Relaxed structures: PdAu6AgIn2

Hydrostatic pressure was applied to PdAu6AgIn2. The atoms and the lattice relaxed at each pressure.

PdAu6AgIn2 (P3m1), at 1 GPa, relaxed in PBE:
{"group": "P3m1", "cell": {"a": 4.548, "c": 11.431}, "sites": [["Ag", "1a", 0, 0, 0.674], ["Au", "1a", 0, 0, 0.4149], ["Au", "1a", 0, 0, 0.9199], ["Au", "1b", "1/3", "2/3", 0.0212], ["Au", "1b", "1/3", "2/3", 0.509], ["Au", "1c", "2/3", "1/3", 0.0775], ["Au", "1c", "2/3", "1/3", 0.5776], ["In", "1c", "2/3", "1/3", 0.3133], ["In", "1c", "2/3", "1/3", 0.8195], ["Pd", "1a", 0, 0, 0.1731]]}

PdAu6AgIn2 (P3m1), at 2 GPa, relaxed in PBE:
{"group": "P3m1", "cell": {"a": 4.533, "c": 11.395}, "sites": [["Ag", "1a", 0, 0, 0.6742], ["Au", "1a", 0, 0, 0.4151], ["Au", "1a", 0, 0, 0.9198], ["Au", "1b", "1/3", "2/3", 0.0203], ["Au", "1b", "1/3", "2/3", 0.5086], ["Au", "1c", "2/3", "1/3", 0.0777], ["Au", "1c", "2/3", "1/3", 0.5778], ["In", "1c", "2/3", "1/3", 0.3136], ["In", "1c", "2/3", "1/3", 0.8196], ["Pd", "1a", 0, 0, 0.1733]]}

PdAu6AgIn2 (P3m1), at 4 GPa, relaxed in PBE:
{"group": "P3m1", "cell": {"a": 4.506, "c": 11.328}, "sites": [["Ag", "1a", 0, 0, 0.6745], ["Au", "1a", 0, 0, 0.4153], ["Au", "1a", 0, 0, 0.9196], ["Au", "1b", "1/3", "2/3", 0.0188], ["Au", "1b", "1/3", "2/3", 0.508], ["Au", "1c", "2/3", "1/3", 0.0781], ["Au", "1c", "2/3", "1/3", 0.5782], ["In", "1c", "2/3", "1/3", 0.314], ["In", "1c", "2/3", "1/3", 0.8197], ["Pd", "1a", 0, 0, 0.1737]]}
